Relaxed structures: Zr2Ti2NbN5

Biaxial strain was applied to Zr2Ti2NbN5 in the (100) plane. Positive strain is tensile. Indices refer to the conventional cell of the ordered crystal (Immm). The atoms and the rest of the lattice relaxed, so that the only stress is the imposed one.

Zr2Ti2NbN5 (Immm), relaxed in r2SCAN (VASP):
{"group": "Immm", "cell": {"a": 3.126, "b": 4.441, "c": 15.63}, "sites": [["N", "2d", 0, 0.5, 0], ["N", "4j", 0, 0.5, 0.1948], ["N", "4j", 0, 0.5, 0.4025], ["Nb", "2a", 0, 0, 0], ["Ti", "4i", 0, 0, 0.4046], ["Zr", "4i", 0, 0, 0.1977]]}

Zr2Ti2NbN5 (Immm), relaxed in vdW-DF-cx (SIESTA):
{"group": "Immm", "cell": {"a": 3.116, "b": 4.429, "c": 15.593}, "sites": [["N", "2d", 0, 0.5, 0], ["N", "4j", 0, 0.5, 0.194], ["N", "4j", 0, 0.5, 0.4024], ["Nb", "2a", 0, 0, 0], ["Ti", "4i", 0, 0, 0.4043], ["Zr", "4i", 0, 0, 0.1982]]}

Zr2Ti2NbN5 (Immm), -1.5% biaxial strain in the (100) plane, relaxed in r2SCAN (VASP):
{"group": "Immm", "cell": {"a": 3.164, "b": 4.375, "c": 15.395}, "sites": [["N", "2d", 0, 0.5, 0], ["N", "4j", 0, 0.5, 0.195], ["N", "4j", 0, 0.5, 0.4025], ["Nb", "2a", 0, 0, 0], ["Ti", "4i", 0, 0, 0.4046], ["Zr", "4i", 0, 0, 0.1976]]}

Zr2Ti2NbN5 (Immm), -1.5% biaxial strain in the (100) plane, relaxed in PBEsol (VASP):
{"group": "Immm", "cell": {"a": 3.138, "b": 4.342, "c": 15.286}, "sites": [["N", "2d", 0, 0.5, 0], ["N", "4j", 0, 0.5, 0.1944], ["N", "4j", 0, 0.5, 0.4028], ["Nb", "2a", 0, 0, 0], ["Ti", "4i", 0, 0, 0.4041], ["Zr", "4i", 0, 0, 0.1981]]}

Zr2Ti2NbN5 (Immm), -1.5% biaxial strain in the (100) plane, relaxed in vdW-DF-cx (SIESTA):
{"group": "Immm", "cell": {"a": 3.153, "b": 4.362, "c": 15.36}, "sites": [["N", "2d", 0, 0.5, 0], ["N", "4j", 0, 0.5, 0.1942], ["N", "4j", 0, 0.5, 0.4024], ["Nb", "2a", 0, 0, 0], ["Ti", "4i", 0, 0, 0.4042], ["Zr", "4i", 0, 0, 0.1982]]}

Zr2Ti2NbN5 (Immm), +1.5% biaxial strain in the (100) plane, relaxed in r2SCAN (VASP):
{"group": "Immm", "cell": {"a": 3.093, "b": 4.508, "c": 15.864}, "sites": [["N", "2d", 0, 0.5, 0], ["N", "4j", 0, 0.5, 0.1946], ["N", "4j", 0, 0.5, 0.4026], ["Nb", "2a", 0, 0, 0], ["Ti", "4i", 0, 0, 0.4045], ["Zr", "4i", 0, 0, 0.1977]]}

Zr2Ti2NbN5 (Immm), +1.5% biaxial strain in the (100) plane, relaxed in PBEsol (VASP):
{"group": "Immm", "cell": {"a": 3.067, "b": 4.474, "c": 15.751}, "sites": [["N", "2d", 0, 0.5, 0], ["N", "4j", 0, 0.5, 0.194], ["N", "4j", 0, 0.5, 0.4029], ["Nb", "2a", 0, 0, 0], ["Ti", "4i", 0, 0, 0.4042], ["Zr", "4i", 0, 0, 0.1981]]}

Zr2Ti2NbN5 (Immm), +1.5% biaxial strain in the (100) plane, relaxed in vdW-DF-cx (SIESTA):
{"group": "Immm", "cell": {"a": 3.082, "b": 4.495, "c": 15.827}, "sites": [["N", "2d", 0, 0.5, 0], ["N", "4j", 0, 0.5, 0.1938], ["N", "4j", 0, 0.5, 0.4025], ["Nb", "2a", 0, 0, 0], ["Ti", "4i", 0, 0, 0.4043], ["Zr", "4i", 0, 0, 0.1982]]}

Zr2Ti2NbN5 (Immm), +3% biaxial strain in the (100) plane, relaxed in r2SCAN (VASP):
{"group": "Immm", "cell": {"a": 3.066, "b": 4.574, "c": 16.099}, "sites": [["N", "2d", 0, 0.5, 0], ["N", "4j", 0, 0.5, 0.1945], ["N", "4j", 0, 0.5, 0.4026], ["Nb", "2a", 0, 0, 0], ["Ti", "4i", 0, 0, 0.4044], ["Zr", "4i", 0, 0, 0.1977]]}

Zr2Ti2NbN5 (Immm), +3% biaxial strain in the (100) plane, relaxed in PBEsol (VASP):
{"group": "Immm", "cell": {"a": 3.04, "b": 4.54, "c": 15.984}, "sites": [["N", "2d", 0, 0.5, 0], ["N", "4j", 0, 0.5, 0.1939], ["N", "4j", 0, 0.5, 0.403], ["Nb", "2a", 0, 0, 0], ["Ti", "4i", 0, 0, 0.4041], ["Zr", "4i", 0, 0, 0.1981]]}

Zr2Ti2NbN5 (Immm), +3% biaxial strain in the (100) plane, relaxed in vdW-DF-cx (SIESTA):
{"group": "Immm", "cell": {"a": 3.055, "b": 4.562, "c": 16.061}, "sites": [["N", "2d", 0, 0.5, 0], ["N", "4j", 0, 0.5, 0.1937], ["N", "4j", 0, 0.5, 0.4025], ["Nb", "2a", 0, 0, 0], ["Ti", "4i", 0, 0, 0.4042], ["Zr", "4i", 0, 0, 0.1983]]}

Zr2Ti2NbN5 (Immm), +3% biaxial strain in the (100) plane, other dimensions held, relaxed in r2SCAN (VASP):
{"group": "Immm", "cell": {"a": 3.126, "b": 4.574, "c": 16.099}, "sites": [["N", "2d", 0, 0.5, 0], ["N", "4j", 0, 0.5, 0.1952], ["N", "4j", 0, 0.5, 0.4026], ["Nb", "2a", 0, 0, 0], ["Ti", "4i", 0, 0, 0.4049], ["Zr", "4i", 0, 0, 0.1973]]}

Zr2Ti2NbN5 (Immm), +3% biaxial strain in the (100) plane, other dimensions held, relaxed in PBEsol (VASP):
{"group": "Immm", "cell": {"a": 3.1, "b": 4.54, "c": 15.984}, "sites": [["N", "2d", 0, 0.5, 0], ["N", "4j", 0, 0.5, 0.1945], ["N", "4j", 0, 0.5, 0.403], ["Nb", "2a", 0, 0, 0], ["Ti", "4i", 0, 0, 0.4044], ["Zr", "4i", 0, 0, 0.1977]]}

Zr2Ti2NbN5 (Immm), +3% biaxial strain in the (100) plane, other dimensions held, relaxed in vdW-DF-cx (SIESTA):
{"group": "Immm", "cell": {"a": 3.116, "b": 4.562, "c": 16.061}, "sites": [["N", "2d", 0, 0.5, 0], ["N", "4j", 0, 0.5, 0.1944], ["N", "4j", 0, 0.5, 0.4026], ["Nb", "2a", 0, 0, 0], ["Ti", "4i", 0, 0, 0.4045], ["Zr", "4i", 0, 0, 0.1979]]}
